Relaxed structures: VO

In VO, every V atom was replaced by Nb or Ta. Each began in the structure of VO, and the atoms and the lattice relaxed within its symmetry.

VO (P4/nmm), relaxed in r2SCAN (VASP):
{"group": "P4/nmm", "origin": 2, "cell": {"a": 2.841, "c": 4.383}, "sites": [["O", "2c", 0.25, 0.25, 0.1898], ["V", "2c", 0.25, 0.25, 0.7021]]}

VO (P4/nmm), relaxed in OFR2 (VASP):
{"group": "P4/nmm", "origin": 2, "cell": {"a": 2.821, "c": 4.395}, "sites": [["O", "2c", 0.25, 0.25, 0.186], ["V", "2c", 0.25, 0.25, 0.7035]]}

NbO (P4/nmm), relaxed in r2SCAN (VASP):
{"group": "P4/nmm", "origin": 2, "cell": {"a": 2.861, "c": 5.682}, "sites": [["Nb", "2c", 0.25, 0.25, 0.7163], ["O", "2c", 0.25, 0.25, 0.1447]]}

NbO (P4/nmm), relaxed in OFR2 (VASP):
{"group": "P4/nmm", "origin": 2, "cell": {"a": 2.851, "c": 5.631}, "sites": [["Nb", "2c", 0.25, 0.25, 0.7156], ["O", "2c", 0.25, 0.25, 0.1433]]}

TaO (P4/nmm), relaxed in r2SCAN (VASP):
{"group": "P4/nmm", "origin": 2, "cell": {"a": 2.856, "c": 5.634}, "sites": [["O", "2c", 0.25, 0.25, 0.1378], ["Ta", "2c", 0.25, 0.25, 0.711]]}

TaO (P4/nmm), relaxed in OFR2 (VASP):
{"group": "P4/nmm", "origin": 2, "cell": {"a": 2.85, "c": 5.587}, "sites": [["O", "2c", 0.25, 0.25, 0.136], ["Ta", "2c", 0.25, 0.25, 0.7105]]}

NbO (P4/nmm), held on the lattice of VO, relaxed in r2SCAN (VASP):
{"group": "P4/nmm", "origin": 2, "cell": {"a": 2.84, "c": 4.384}, "sites": [["Nb", "2c", 0.25, 0.25, 0.7061], ["O", "2c", 0.25, 0.25, 0.1773]]}

NbO (P4/nmm), held on the lattice of VO, relaxed in PBEsol (Quantum ESPRESSO):
{"group": "P4/nmm", "origin": 2, "cell": {"a": 2.792, "c": 4.461}, "sites": [["Nb", "2c", 0.25, 0.25, 0.7085], ["O", "2c", 0.25, 0.25, 0.1715]]}

NbO (P4/nmm), held on the lattice of VO, relaxed in OFR2 (VASP):
{"group": "P4/nmm", "origin": 2, "cell": {"a": 2.817, "c": 4.411}, "sites": [["Nb", "2c", 0.25, 0.25, 0.7071], ["O", "2c", 0.25, 0.25, 0.1748]]}
